Relaxed structures: WMoCSi

In WMoCSi, every C atom was replaced by N or Ge. Each began in the structure of WMoCSi, and the atoms and the lattice relaxed within its symmetry.

WMoCSi (Pmm2), relaxed in LDA (Quantum ESPRESSO):
{"group": "Pmm2", "cell": {"a": 2.914, "b": 3.008, "c": 5.697}, "sites": [["C", "1b", 0, 0.5, 0.5018], ["Mo", "1d", 0.5, 0.5, 0.2161], ["Si", "1a", 0, 0, 0.9875], ["W", "1c", 0.5, 0, 0.6279]]}

WMoCSi (Pmm2), relaxed in r2SCAN+SOC (our DFT code):
{"group": "Pmm2", "cell": {"a": 2.929, "b": 3.059, "c": 5.746}, "sites": [["C", "1b", 0, 0.5, 0.5026], ["Mo", "1d", 0.5, 0.5, 0.2146], ["Si", "1a", 0, 0, 0.9886], ["W", "1c", 0.5, 0, 0.6275]]}

WMoCSi (Pmm2), relaxed in vdW-DF2 (SIESTA):
{"group": "Pmm2", "cell": {"a": 3.0, "b": 3.147, "c": 5.87}, "sites": [["C", "1b", 0, 0.5, 0.5036], ["Mo", "1d", 0.5, 0.5, 0.2135], ["Si", "1a", 0, 0, 0.9887], ["W", "1c", 0.5, 0, 0.6275]]}

WMoNSi (Pmm2), relaxed in r2SCAN (our DFT code):
{"group": "Pmm2", "cell": {"a": 2.786, "b": 2.978, "c": 6.155}, "sites": [["Mo", "1d", 0.5, 0.5, 0.2302], ["N", "1b", 0, 0.5, 0.5034], ["Si", "1a", 0, 0, 0.9802], ["W", "1c", 0.5, 0, 0.6194]]}

WMoNSi (Pmm2), relaxed in PBEsol (our DFT code):
{"group": "Pmm2", "cell": {"a": 2.781, "b": 2.948, "c": 6.143}, "sites": [["Mo", "1d", 0.5, 0.5, 0.2322], ["N", "1b", 0, 0.5, 0.5025], ["Si", "1a", 0, 0, 0.9791], ["W", "1c", 0.5, 0, 0.6195]]}

WMoNSi (Pmm2), relaxed in r2SCAN+SOC (our DFT code):
{"group": "Pmm2", "cell": {"a": 2.783, "b": 2.977, "c": 6.163}, "sites": [["Mo", "1d", 0.5, 0.5, 0.2302], ["N", "1b", 0, 0.5, 0.5034], ["Si", "1a", 0, 0, 0.9802], ["W", "1c", 0.5, 0, 0.6196]]}

WMoNSi (Pmm2), relaxed in vdW-DF2 (SIESTA):
{"group": "Pmm2", "cell": {"a": 2.887, "b": 3.072, "c": 6.233}, "sites": [["Mo", "1d", 0.5, 0.5, 0.2267], ["N", "1b", 0, 0.5, 0.5044], ["Si", "1a", 0, 0, 0.9815], ["W", "1c", 0.5, 0, 0.6208]]}

WMoGeSi (Pmm2), relaxed in PBEsol (our DFT code):
{"group": "Pmm2", "cell": {"a": 3.139, "b": 3.533, "c": 5.445}, "sites": [["Ge", "1c", 0.5, 0, 0.5027], ["Mo", "1d", 0.5, 0.5, 0.8407], ["Si", "1a", 0, 0, 0.9977], ["W", "1b", 0, 0.5, 0.3256]]}

WMoGeSi (Pmm2), relaxed in LDA (Quantum ESPRESSO):
{"group": "Pmm2", "cell": {"a": 3.126, "b": 3.503, "c": 5.421}, "sites": [["Ge", "1c", 0.5, 0, 0.5027], ["Mo", "1d", 0.5, 0.5, 0.8406], ["Si", "1a", 0, 0, 0.9977], ["W", "1b", 0, 0.5, 0.3258]]}

WMoGeSi (Pmm2), relaxed in r2SCAN+SOC (our DFT code):
{"group": "Pmm2", "cell": {"a": 3.169, "b": 3.518, "c": 5.502}, "sites": [["Ge", "1c", 0.5, 0, 0.5024], ["Mo", "1d", 0.5, 0.5, 0.8411], ["Si", "1a", 0, 0, 0.998], ["W", "1b", 0, 0.5, 0.3252]]}

WMoGeSi (Pmm2), relaxed in vdW-DF2 (SIESTA):
{"group": "Pmm2", "cell": {"a": 3.282, "b": 3.583, "c": 5.714}, "sites": [["Ge", "1c", 0.5, 0, 0.5023], ["Mo", "1d", 0.5, 0.5, 0.8442], ["Si", "1a", 0, 0, 0.9987], ["W", "1b", 0, 0.5, 0.3215]]}

WMoNSi (Pmm2), held on the lattice of WMoCSi, relaxed in r2SCAN (our DFT code):
{"group": "Pmm2", "cell": {"a": 2.928, "b": 3.059, "c": 5.749}, "sites": [["Mo", "1d", 0.5, 0.5, 0.2157], ["N", "1b", 0, 0.5, 0.5044], ["Si", "1a", 0, 0, 0.9885], ["W", "1c", 0.5, 0, 0.6247]]}

WMoNSi (Pmm2), held on the lattice of WMoCSi, relaxed in PBEsol (our DFT code):
{"group": "Pmm2", "cell": {"a": 2.926, "b": 3.019, "c": 5.743}, "sites": [["Mo", "1d", 0.5, 0.5, 0.2188], ["N", "1b", 0, 0.5, 0.5037], ["Si", "1a", 0, 0, 0.9871], ["W", "1c", 0.5, 0, 0.6237]]}

WMoNSi (Pmm2), held on the lattice of WMoCSi, relaxed in r2SCAN+SOC (our DFT code):
{"group": "Pmm2", "cell": {"a": 2.929, "b": 3.059, "c": 5.746}, "sites": [["Mo", "1d", 0.5, 0.5, 0.2154], ["N", "1b", 0, 0.5, 0.5045], ["Si", "1a", 0, 0, 0.9885], ["W", "1c", 0.5, 0, 0.625]]}

WMoNSi (Pmm2), held on the lattice of WMoCSi, relaxed in vdW-DF2 (SIESTA):
{"group": "Pmm2", "cell": {"a": 2.999, "b": 3.149, "c": 5.87}, "sites": [["Mo", "1d", 0.5, 0.5, 0.2129], ["N", "1b", 0, 0.5, 0.505], ["Si", "1a", 0, 0, 0.9888], ["W", "1c", 0.5, 0, 0.6266]]}
